Relaxed structures: TaNi9Si2

One point defect at a time was put into TaNi9Si2: Ni vacancy (site 2 of 4); Si-on-Ni antisite (site 3 of 4); Ta vacancy. The perfect cell has 48 atoms. Its lattice was held, and the atoms relaxed.

TaNi9Si2 (P4/mmm), relaxed in r2SCAN:
{"group": "P4/mmm", "cell": {"a": 3.541, "c": 10.483}, "sites": [["Ni", "1c", 0.5, 0.5, 0], ["Ni", "2e", 0, 0.5, 0.5], ["Ni", "2h", 0.5, 0.5, 0.3378], ["Ni", "4i", 0, 0.5, 0.1756], ["Si", "2g", 0, 0, 0.341], ["Ta", "1a", 0, 0, 0]]}

TaNi9Si2 (P4/mmm), relaxed in PBEsol:
{"group": "P4/mmm", "cell": {"a": 3.533, "c": 10.477}, "sites": [["Ni", "1c", 0.5, 0.5, 0], ["Ni", "2e", 0, 0.5, 0.5], ["Ni", "2h", 0.5, 0.5, 0.3375], ["Ni", "4i", 0, 0.5, 0.1751], ["Si", "2g", 0, 0, 0.3409], ["Ta", "1a", 0, 0, 0]]}

A neutral Ni vacancy (site 2 of 4) in TaNi9Si2 (P4/mmm), 48-atom cell, relaxed in r2SCAN:
{"group": "Immm", "cell": {"a": 7.081, "b": 7.081, "c": 20.966}, "sites": [["Ni", "2a", 0, 0, 0], ["Ni", "2c", 0, 0, 0.5], ["Ni", "2d", 0, 0.5, 0], ["Ni", "4i", 0, 0, 0.1616], ["Ni", "4i", 0, 0, 0.339], ["Ni", "4j", 0, 0.5, 0.1617], ["Ni", "4j", 0, 0.5, 0.3374], ["Ni", "8l", 0, 0.2501, 0.0808], ["Ni", "8l", 0, 0.2503, 0.2496], ["Ni", "8l", 0, 0.2601, 0.4206], ["Ni", "8n", 0.2496, 0.2469, 0], ["Ni", "16o", 0.2492, 0.2502, 0.3383], ["Si", "8m", 0.2467, 0.5, 0.4217], ["Si", "8m", 0.2491, 0, 0.421], ["Ta", "8m", 0.2491, 0, 0.2503]]}

A neutral Ni vacancy (site 2 of 4) in TaNi9Si2 (P4/mmm), 48-atom cell, relaxed in PBEsol:
{"group": "Immm", "cell": {"a": 7.066, "b": 7.066, "c": 20.953}, "sites": [["Ni", "2b", 0, 0.5, 0.5], ["Ni", "2c", 0, 0, 0.5], ["Ni", "2d", 0, 0.5, 0], ["Ni", "4i", 0, 0, 0.1628], ["Ni", "4i", 0, 0, 0.338], ["Ni", "4j", 0, 0.5, 0.1613], ["Ni", "4j", 0, 0.5, 0.3381], ["Ni", "8l", 0, 0.2403, 0.0795], ["Ni", "8l", 0, 0.2497, 0.2503], ["Ni", "8l", 0, 0.25, 0.419], ["Ni", "8n", 0.2497, 0.2527, 0.5], ["Ni", "16o", 0.2492, 0.2497, 0.162], ["Si", "8m", 0.2461, 0, 0.0781], ["Si", "8m", 0.2492, 0.5, 0.0791], ["Ta", "8m", 0.2491, 0.5, 0.2497]]}

A neutral Si-on-Ni antisite (site 3 of 4) in TaNi9Si2 (P4/mmm), 48-atom cell, relaxed in r2SCAN:
{"group": "I4mm", "cell": {"a": 7.081, "c": 20.966}, "sites": [["Ni", "2a", 0, 0, 0.0818], ["Ni", "2a", 0, 0, 0.2496], ["Ni", "2a", 0, 0, 0.5803], ["Ni", "2a", 0, 0, 0.7497], ["Ni", "2a", 0, 0, 0.919], ["Ni", "4b", 0, 0.5, 0.0811], ["Ni", "4b", 0, 0.5, 0.2503], ["Ni", "4b", 0, 0.5, 0.4191], ["Ni", "8d", 0, 0.2475, 0.3412], ["Ni", "8d", 0, 0.2478, 0.4962], ["Ni", "8d", 0, 0.2497, 0.6624], ["Ni", "8d", 0, 0.2505, 0.1621], ["Ni", "8d", 0, 0.2509, 0.0016], ["Ni", "8d", 0, 0.2515, 0.8368], ["Si", "2a", 0, 0, 0.4205], ["Si", "8c", 0.2382, 0.2382, 0.9204], ["Si", "8c", 0.2479, 0.2479, 0.579], ["Ta", "8c", 0.2494, 0.2494, 0.2498]]}

A neutral Si-on-Ni antisite (site 3 of 4) in TaNi9Si2 (P4/mmm), 48-atom cell, relaxed in PBEsol:
{"group": "I4mm", "cell": {"a": 7.066, "c": 20.953}, "sites": [["Ni", "2a", 0, 0, 0.0821], ["Ni", "2a", 0, 0, 0.2497], ["Ni", "2a", 0, 0, 0.5805], ["Ni", "2a", 0, 0, 0.7497], ["Ni", "2a", 0, 0, 0.9188], ["Ni", "4b", 0, 0.5, 0.0813], ["Ni", "4b", 0, 0.5, 0.2502], ["Ni", "4b", 0, 0.5, 0.4189], ["Ni", "8d", 0, 0.2477, 0.3407], ["Ni", "8d", 0, 0.248, 0.4963], ["Ni", "8d", 0, 0.2497, 0.6627], ["Ni", "8d", 0, 0.2506, 0.1624], ["Ni", "8d", 0, 0.2509, 0.0016], ["Ni", "8d", 0, 0.2514, 0.8365], ["Si", "2a", 0, 0, 0.4203], ["Si", "8c", 0.2378, 0.2378, 0.9203], ["Si", "8c", 0.2479, 0.2479, 0.5791], ["Ta", "8c", 0.2493, 0.2493, 0.2498]]}

A neutral Ta vacancy in TaNi9Si2 (P4/mmm), 48-atom cell, relaxed in r2SCAN:
{"group": "I4/mmm", "cell": {"a": 7.081, "c": 20.966}, "sites": [["Ni", "8h", 0.2413, 0.2413, 0], ["Ni", "16m", 0.2495, 0.2495, 0.3309], ["Ni", "16n", 0, 0.2475, 0.0876], ["Ni", "16n", 0, 0.2493, 0.4123], ["Ni", "16n", 0, 0.2511, 0.2498], ["Si", "4e", 0, 0, 0.169], ["Si", "4e", 0, 0, 0.3298], ["Si", "8g", 0, 0.5, 0.1668], ["Ta", "2b", 0, 0, 0.5], ["Ta", "4c", 0, 0.5, 0]]}

A neutral Ta vacancy in TaNi9Si2 (P4/mmm), 48-atom cell, relaxed in PBEsol:
{"group": "I4/mmm", "cell": {"a": 7.066, "c": 20.953}, "sites": [["Ni", "8h", 0.2414, 0.2414, 0], ["Ni", "16m", 0.2495, 0.2495, 0.331], ["Ni", "16n", 0, 0.2474, 0.0873], ["Ni", "16n", 0, 0.2494, 0.4126], ["Ni", "16n", 0, 0.2511, 0.2498], ["Si", "4e", 0, 0, 0.1689], ["Si", "4e", 0, 0, 0.3298], ["Si", "8g", 0, 0.5, 0.1667], ["Ta", "2b", 0, 0, 0.5], ["Ta", "4c", 0, 0.5, 0]]}
